Relaxed structures: La2Ni4AuSb3

In La2Ni4AuSb3, one Au atom in 4 was replaced by Ag, Cd or Hg. All runs used one cell of 40 atoms, in which the atoms and the lattice relaxed.

La2Ni4AuSb3 (P-4m2), relaxed in SOGGA (VASP):
{"group": "P-4m2", "cell": {"a": 4.373, "c": 9.913}, "sites": [["Au", "1c", 0.5, 0.5, 0.5], ["La", "2g", 0, 0.5, 0.756], ["Ni", "1a", 0, 0, 0], ["Ni", "1b", 0.5, 0.5, 0], ["Ni", "2g", 0, 0.5, 0.3758], ["Sb", "1d", 0, 0, 0.5], ["Sb", "2g", 0, 0.5, 0.1279]]}

La2Ni4AuSb3 (P-4m2), relaxed in r2SCAN+rVV10 (our DFT code):
{"group": "P-4m2", "cell": {"a": 4.426, "c": 9.953}, "sites": [["Au", "1c", 0.5, 0.5, 0.5], ["La", "2g", 0, 0.5, 0.7568], ["Ni", "1a", 0, 0, 0], ["Ni", "1b", 0.5, 0.5, 0], ["Ni", "2g", 0, 0.5, 0.3774], ["Sb", "1d", 0, 0, 0.5], ["Sb", "2g", 0, 0.5, 0.1278]]}

La2Ni4AuSb3 (P-4m2), relaxed in HSE06 (our DFT code):
{"group": "P-4m2", "cell": {"a": 4.447, "c": 9.905}, "sites": [["Au", "1c", 0.5, 0.5, 0.5], ["La", "2g", 0, 0.5, 0.7593], ["Ni", "1a", 0, 0, 0], ["Ni", "1b", 0.5, 0.5, 0], ["Ni", "2g", 0, 0.5, 0.3779], ["Sb", "1d", 0, 0, 0.5], ["Sb", "2g", 0, 0.5, 0.1267]]}

Ag substituting for Au in La2Ni4AuSb3 (P-4m2), 1 in 4, relaxed in r2SCAN (our DFT code):
{"group": "I-4m2", "cell": {"a": 8.887, "c": 20.0}, "sites": [["Ag", "2c", 0, 0.5, 0.25], ["Au", "2d", 0, 0.5, 0.75], ["Au", "4e", 0, 0, 0.2497], ["La", "8i", 0, 0.249, 0.1206], ["La", "8i", 0, 0.2502, 0.6218], ["Ni", "2a", 0, 0, 0], ["Ni", "2b", 0, 0, 0.5], ["Ni", "4f", 0, 0.5, 0.5003], ["Ni", "8g", 0.2496, 0.2496, 0], ["Ni", "8i", 0, 0.2482, 0.3121], ["Ni", "8i", 0, 0.2502, 0.8107], ["Sb", "8h", 0.2479, 0.2521, 0.25], ["Sb", "8i", 0, 0.2502, 0.9357], ["Sb", "8i", 0, 0.2504, 0.4365]]}

Ag substituting for Au in La2Ni4AuSb3 (P-4m2), 1 in 4, relaxed in PBEsol (our DFT code):
{"group": "I-4m2", "cell": {"a": 8.787, "c": 19.883}, "sites": [["Ag", "2c", 0, 0.5, 0.25], ["Au", "2d", 0, 0.5, 0.75], ["Au", "4e", 0, 0, 0.2498], ["La", "8i", 0, 0.2491, 0.1211], ["La", "8i", 0, 0.2501, 0.6221], ["Ni", "2a", 0, 0, 0], ["Ni", "2b", 0, 0, 0.5], ["Ni", "4f", 0, 0.5, 0.5004], ["Ni", "8g", 0.2496, 0.2496, 0], ["Ni", "8i", 0, 0.2487, 0.3127], ["Ni", "8i", 0, 0.2502, 0.8115], ["Sb", "8h", 0.2483, 0.2517, 0.25], ["Sb", "8i", 0, 0.2502, 0.9357], ["Sb", "8i", 0, 0.2504, 0.4364]]}

Ag substituting for Au in La2Ni4AuSb3 (P-4m2), 1 in 4, relaxed in SOGGA (VASP):
{"group": "I-4m2", "cell": {"a": 8.743, "c": 19.842}, "sites": [["Ag", "2c", 0, 0.5, 0.25], ["Au", "2d", 0, 0.5, 0.75], ["Au", "4e", 0, 0, 0.2497], ["La", "8i", 0, 0.249, 0.1213], ["La", "8i", 0, 0.25, 0.6222], ["Ni", "2a", 0, 0, 0], ["Ni", "2b", 0, 0, 0.5], ["Ni", "4f", 0, 0.5, 0.5003], ["Ni", "8g", 0.2497, 0.2497, 0], ["Ni", "8i", 0, 0.2487, 0.3127], ["Ni", "8i", 0, 0.2503, 0.8117], ["Sb", "8h", 0.2485, 0.2515, 0.25], ["Sb", "8i", 0, 0.2503, 0.9357], ["Sb", "8i", 0, 0.2506, 0.4363]]}

Ag substituting for Au in La2Ni4AuSb3 (P-4m2), 1 in 4, relaxed in r2SCAN+rVV10 (our DFT code):
{"group": "I-4m2", "cell": {"a": 8.845, "c": 19.934}, "sites": [["Ag", "2c", 0, 0.5, 0.25], ["Au", "2d", 0, 0.5, 0.75], ["Au", "4e", 0, 0, 0.2497], ["La", "8i", 0, 0.249, 0.1209], ["La", "8i", 0, 0.2502, 0.622], ["Ni", "2a", 0, 0, 0], ["Ni", "2b", 0, 0, 0.5], ["Ni", "4f", 0, 0.5, 0.5003], ["Ni", "8g", 0.2496, 0.2496, 0], ["Ni", "8i", 0, 0.2484, 0.3122], ["Ni", "8i", 0, 0.2502, 0.8109], ["Sb", "8h", 0.248, 0.252, 0.25], ["Sb", "8i", 0, 0.2503, 0.9357], ["Sb", "8i", 0, 0.2505, 0.4364]]}

Ag substituting for Au in La2Ni4AuSb3 (P-4m2), 1 in 4, relaxed in HSE06 (our DFT code):
{"group": "I-4m2", "cell": {"a": 8.889, "c": 19.832}, "sites": [["Ag", "2c", 0, 0.5, 0.25], ["Au", "2d", 0, 0.5, 0.75], ["Au", "4e", 0, 0, 0.2495], ["La", "8i", 0, 0.2487, 0.1196], ["La", "8i", 0, 0.2504, 0.6206], ["Ni", "2a", 0, 0, 0], ["Ni", "2b", 0, 0, 0.5], ["Ni", "4f", 0, 0.5, 0.5002], ["Ni", "8g", 0.2499, 0.2499, 0], ["Ni", "8i", 0, 0.2483, 0.3118], ["Ni", "8i", 0, 0.2504, 0.8107], ["Sb", "8h", 0.2485, 0.2515, 0.25], ["Sb", "8i", 0, 0.2503, 0.9364], ["Sb", "8i", 0, 0.2505, 0.4369]]}

Cd substituting for Au in La2Ni4AuSb3 (P-4m2), 1 in 4, relaxed in r2SCAN (our DFT code):
{"group": "I-4m2", "cell": {"a": 8.902, "c": 19.999}, "sites": [["Au", "2d", 0, 0.5, 0.75], ["Au", "4e", 0, 0, 0.2497], ["Cd", "2c", 0, 0.5, 0.25], ["La", "8i", 0, 0.2472, 0.1196], ["La", "8i", 0, 0.2509, 0.6215], ["Ni", "2a", 0, 0, 0], ["Ni", "2b", 0, 0, 0.5], ["Ni", "4f", 0, 0.5, 0.5001], ["Ni", "8g", 0.2497, 0.2497, 0.5], ["Ni", "8i", 0, 0.2475, 0.3115], ["Ni", "8i", 0, 0.2499, 0.8109], ["Sb", "8h", 0.2496, 0.2504, 0.25], ["Sb", "8i", 0, 0.2507, 0.4362], ["Sb", "8i", 0, 0.2508, 0.936]]}

Cd substituting for Au in La2Ni4AuSb3 (P-4m2), 1 in 4, relaxed in PBEsol (our DFT code):
{"group": "I-4m2", "cell": {"a": 8.803, "c": 19.876}, "sites": [["Au", "2d", 0, 0.5, 0.75], ["Au", "4e", 0, 0, 0.2495], ["Cd", "2c", 0, 0.5, 0.25], ["La", "8i", 0, 0.2472, 0.1201], ["La", "8i", 0, 0.2507, 0.6218], ["Ni", "2a", 0, 0, 0], ["Ni", "2b", 0, 0, 0.5], ["Ni", "4f", 0, 0.5, 0.0001], ["Ni", "8g", 0.2497, 0.2497, 0.5], ["Ni", "8i", 0, 0.2475, 0.312], ["Ni", "8i", 0, 0.2501, 0.8118], ["Sb", "8h", 0.2499, 0.2501, 0.75], ["Sb", "8i", 0, 0.2507, 0.436], ["Sb", "8i", 0, 0.2508, 0.9361]]}

Cd substituting for Au in La2Ni4AuSb3 (P-4m2), 1 in 4, relaxed in SOGGA (VASP):
{"group": "I-4m2", "cell": {"a": 8.759, "c": 19.842}, "sites": [["Au", "2d", 0, 0.5, 0.75], ["Au", "4e", 0, 0, 0.2493], ["Cd", "2c", 0, 0.5, 0.25], ["La", "8i", 0, 0.2473, 0.1203], ["La", "8i", 0, 0.2506, 0.622], ["Ni", "2a", 0, 0, 0], ["Ni", "2b", 0, 0, 0.5], ["Ni", "4f", 0, 0.5, 0.0001], ["Ni", "8g", 0.2497, 0.2497, 0.5], ["Ni", "8i", 0, 0.2467, 0.3123], ["Ni", "8i", 0, 0.2502, 0.8121], ["Sb", "8h", 0.2497, 0.2503, 0.75], ["Sb", "8i", 0, 0.2507, 0.436], ["Sb", "8i", 0, 0.2509, 0.9361]]}

Cd substituting for Au in La2Ni4AuSb3 (P-4m2), 1 in 4, relaxed in r2SCAN+rVV10 (our DFT code):
{"group": "I-4m2", "cell": {"a": 8.86, "c": 19.932}, "sites": [["Au", "2d", 0, 0.5, 0.75], ["Au", "4e", 0, 0, 0.2497], ["Cd", "2c", 0, 0.5, 0.25], ["La", "8i", 0, 0.2473, 0.1199], ["La", "8i", 0, 0.2508, 0.6217], ["Ni", "2a", 0, 0, 0], ["Ni", "2b", 0, 0, 0.5], ["Ni", "4f", 0, 0.5, 0.5001], ["Ni", "8g", 0.2498, 0.2498, 0.5], ["Ni", "8i", 0, 0.2476, 0.3117], ["Ni", "8i", 0, 0.2499, 0.8111], ["Sb", "8h", 0.2496, 0.2504, 0.25], ["Sb", "8i", 0, 0.2507, 0.4362], ["Sb", "8i", 0, 0.2508, 0.936]]}

Cd substituting for Au in La2Ni4AuSb3 (P-4m2), 1 in 4, relaxed in HSE06 (our DFT code):
{"group": "I-4m2", "cell": {"a": 8.911, "c": 19.802}, "sites": [["Au", "2d", 0, 0.5, 0.75], ["Au", "4e", 0, 0, 0.2497], ["Cd", "2c", 0, 0.5, 0.25], ["La", "8i", 0, 0.2467, 0.1186], ["La", "8i", 0, 0.2511, 0.6205], ["Ni", "2a", 0, 0, 0], ["Ni", "2b", 0, 0, 0.5], ["Ni", "4f", 0, 0.5, 0], ["Ni", "8g", 0.2495, 0.2495, 0.5], ["Ni", "8i", 0, 0.2484, 0.3109], ["Ni", "8i", 0, 0.2501, 0.8109], ["Sb", "8h", 0.2497, 0.2503, 0.75], ["Sb", "8i", 0, 0.2509, 0.9367], ["Sb", "8i", 0, 0.251, 0.4366]]}

Hg substituting for Au in La2Ni4AuSb3 (P-4m2), 1 in 4, relaxed in r2SCAN (our DFT code):
{"group": "I-4m2", "cell": {"a": 8.915, "c": 19.964}, "sites": [["Au", "2d", 0, 0.5, 0.75], ["Au", "4e", 0, 0, 0.249], ["Hg", "2c", 0, 0.5, 0.25], ["La", "8i", 0, 0.2475, 0.1201], ["La", "8i", 0, 0.2507, 0.6212], ["Ni", "2a", 0, 0, 0], ["Ni", "2b", 0, 0, 0.5], ["Ni", "4f", 0, 0.5, 0.0005], ["Ni", "8g", 0.2491, 0.2491, 0.5], ["Ni", "8i", 0, 0.2471, 0.3106], ["Ni", "8i", 0, 0.2503, 0.8116], ["Sb", "8h", 0.2481, 0.2519, 0.75], ["Sb", "8i", 0, 0.2504, 0.4358], ["Sb", "8i", 0, 0.2507, 0.9365]]}

Hg substituting for Au in La2Ni4AuSb3 (P-4m2), 1 in 4, relaxed in PBEsol (our DFT code):
{"group": "I-4m2", "cell": {"a": 8.811, "c": 19.861}, "sites": [["Au", "2d", 0, 0.5, 0.75], ["Au", "4e", 0, 0, 0.2489], ["Hg", "2c", 0, 0.5, 0.25], ["La", "8i", 0, 0.2476, 0.1206], ["La", "8i", 0, 0.2505, 0.6216], ["Ni", "2a", 0, 0, 0], ["Ni", "2b", 0, 0, 0.5], ["Ni", "4f", 0, 0.5, 0.0006], ["Ni", "8g", 0.2491, 0.2491, 0.5], ["Ni", "8i", 0, 0.247, 0.3114], ["Ni", "8i", 0, 0.2504, 0.8124], ["Sb", "8h", 0.248, 0.252, 0.75], ["Sb", "8i", 0, 0.2505, 0.4357], ["Sb", "8i", 0, 0.2507, 0.9366]]}

Hg substituting for Au in La2Ni4AuSb3 (P-4m2), 1 in 4, relaxed in SOGGA (VASP):
{"group": "I-4m2", "cell": {"a": 8.768, "c": 19.822}, "sites": [["Au", "2d", 0, 0.5, 0.75], ["Au", "4e", 0, 0, 0.2488], ["Hg", "2c", 0, 0.5, 0.25], ["La", "8i", 0, 0.2477, 0.1208], ["La", "8i", 0, 0.2505, 0.6217], ["Ni", "2a", 0, 0, 0], ["Ni", "2b", 0, 0, 0.5], ["Ni", "4f", 0, 0.5, 0.0005], ["Ni", "8g", 0.2492, 0.2492, 0.5], ["Ni", "8i", 0, 0.2463, 0.3117], ["Ni", "8i", 0, 0.2504, 0.8126], ["Sb", "8h", 0.2479, 0.2521, 0.75], ["Sb", "8i", 0, 0.2505, 0.4357], ["Sb", "8i", 0, 0.2507, 0.9365]]}

Hg substituting for Au in La2Ni4AuSb3 (P-4m2), 1 in 4, relaxed in r2SCAN+rVV10 (our DFT code):
{"group": "I-4m2", "cell": {"a": 8.872, "c": 19.898}, "sites": [["Au", "2d", 0, 0.5, 0.75], ["Au", "4e", 0, 0, 0.2491], ["Hg", "2c", 0, 0.5, 0.25], ["La", "8i", 0, 0.2476, 0.1204], ["La", "8i", 0, 0.2506, 0.6213], ["Ni", "2a", 0, 0, 0], ["Ni", "2b", 0, 0, 0.5], ["Ni", "4f", 0, 0.5, 0.0005], ["Ni", "8g", 0.2492, 0.2492, 0.5], ["Ni", "8i", 0, 0.2472, 0.3108], ["Ni", "8i", 0, 0.2503, 0.8117], ["Sb", "8h", 0.2481, 0.2519, 0.75], ["Sb", "8i", 0, 0.2505, 0.4358], ["Sb", "8i", 0, 0.2507, 0.9365]]}

Hg substituting for Au in La2Ni4AuSb3 (P-4m2), 1 in 4, relaxed in HSE06 (our DFT code):
{"group": "I-4m2", "cell": {"a": 8.919, "c": 19.781}, "sites": [["Au", "2d", 0, 0.5, 0.75], ["Au", "4e", 0, 0, 0.2493], ["Hg", "2c", 0, 0.5, 0.25], ["La", "8i", 0, 0.2473, 0.1191], ["La", "8i", 0, 0.2507, 0.6203], ["Ni", "2a", 0, 0, 0], ["Ni", "2b", 0, 0, 0.5], ["Ni", "4f", 0, 0.5, 0.0005], ["Ni", "8g", 0.2492, 0.2492, 0.5], ["Ni", "8i", 0, 0.248, 0.3102], ["Ni", "8i", 0, 0.2503, 0.8115], ["Sb", "8h", 0.2477, 0.2523, 0.75], ["Sb", "8i", 0, 0.2507, 0.4363], ["Sb", "8i", 0, 0.2508, 0.9371]]}
